Crystal record: LiGaSeS (P2/c)

This crystal was built from LiGaS2 (P-3m1; itself made from FeS by substitution) by making a 2 + 2 superlattice of S and Se (11-20) planes.

The geometry is from PBEsol (GPAW, 400 eV cutoff) under symmetry constraints. Single-point runs followed with the hybrid HSE06 (VASP). Values from the machine-learned potential PET-OMAD-S+D3(BJ) follow a separate relaxation.

Computing times, on virtual CPUs of a shared server
Method | k-points | One run
PBEsol (GPAW) | 4×4×3 | 2.2 min on 2 CPUs
revTPSS (VASP) | 4×4×3 | not given
HSE06 (VASP) | 2×2×2 | not given
PET-OMAD-S+D3(BJ) | n/a | under 1 s on 1 CPU
One run is the wall time to compute the 16-atom cell from scratch, at fixed geometry with those k-points, plus any analysis of its bands, orbitals and charges, which differs between methods.

The HSE06 k-mesh misses a band edge, which was reached by a step of 0.20 eV along the PBEsol bands. The formation energy's elemental references include the S8 molecule.

The crystal is monoclinic (P2/c). Its primitive cell in fractional coordinates:
a, b, c = 6.176, 6.257, 7.271 Å; α, β, γ = 90°, 90°, 90.55°
Li 0 0 0.0251
Li 0 0 0.4801
Li 0 0.5 0.2699
Li 0 0.5 0.7249
Se 0.7372 0.3348 0.0029
Se 0.7372 0.8348 0.7471
Se 0.2628 0.6652 0.0029
Se 0.2628 0.1652 0.7471
S 0.7247 0.3343 0.4956
S 0.7247 0.8343 0.2544
S 0.2753 0.6657 0.4956
S 0.2753 0.1657 0.2544
Ga 0.5 0 0.0103
Ga 0.5 0 0.4928
Ga 0.5 0.5 0.2572
Ga 0.5 0.5 0.7397

At 0 K, PBEsol finds no imaginary vibration at the zone centre.

Method | Band gap (eV) | Formation energy (eV/atom) | Volume per atom (Å³) | Bulk modulus (GPa)
PBEsol | 0.90 | −0.859 | 17.56 | n/a
HSE06 | 1.81 | n/a | n/a | n/a
PET-OMAD-S+D3(BJ) | n/a | −0.929 | 16.73 | 61

In PBEsol the gap is indirect; the valence edge is mainly Se p and S p. Local-orbital PBE+D3 in the program CP2K has no result, as its relaxation didn't settle in 14 steps.